Relaxed structures: HfSi3C4

In HfSi3C4, every Hf atom was replaced by Zr or Ta. Each began in the structure of HfSi3C4, and the atoms and the lattice relaxed within its symmetry.

ZrSi3C4 (P3m1), unstable to distortion according to a learned potential, relaxed in r2SCAN (VASP):
{"group": "P3m1", "cell": {"a": 3.183, "c": 21.435}, "sites": [["C", "1a", 0, 0, 0.2762], ["C", "1a", 0, 0, 0.509], ["C", "1a", 0, 0, 0.7426], ["C", "1a", 0, 0, 0.9755], ["C", "1b", "1/3", "2/3", 0.1266], ["C", "1b", "1/3", "2/3", 0.6254], ["C", "1c", "2/3", "1/3", 0.3917], ["C", "1c", "2/3", "1/3", 0.8588], ["Si", "1a", 0, 0, 0.3635], ["Si", "1a", 0, 0, 0.5976], ["Si", "1a", 0, 0, 0.8313], ["Si", "1b", "1/3", "2/3", 0.7143], ["Si", "1c", "2/3", "1/3", 0.4806], ["Si", "1c", "2/3", "1/3", 0.9482], ["Zr", "1a", 0, 0, 0.081], ["Zr", "1b", "1/3", "2/3", 0.2296]]}

ZrSi3C4 (P3m1), unstable to distortion according to a learned potential, relaxed in PBE (VASP):
{"group": "P3m1", "cell": {"a": 3.197, "c": 21.523}, "sites": [["C", "1a", 0, 0, 0.2759], ["C", "1a", 0, 0, 0.5089], ["C", "1a", 0, 0, 0.7427], ["C", "1a", 0, 0, 0.9757], ["C", "1b", "1/3", "2/3", 0.1265], ["C", "1b", "1/3", "2/3", 0.6254], ["C", "1c", "2/3", "1/3", 0.3915], ["C", "1c", "2/3", "1/3", 0.859], ["Si", "1a", 0, 0, 0.3633], ["Si", "1a", 0, 0, 0.5976], ["Si", "1a", 0, 0, 0.8316], ["Si", "1b", "1/3", "2/3", 0.7145], ["Si", "1c", "2/3", "1/3", 0.4805], ["Si", "1c", "2/3", "1/3", 0.9486], ["Zr", "1a", 0, 0, 0.081], ["Zr", "1b", "1/3", "2/3", 0.2292]]}
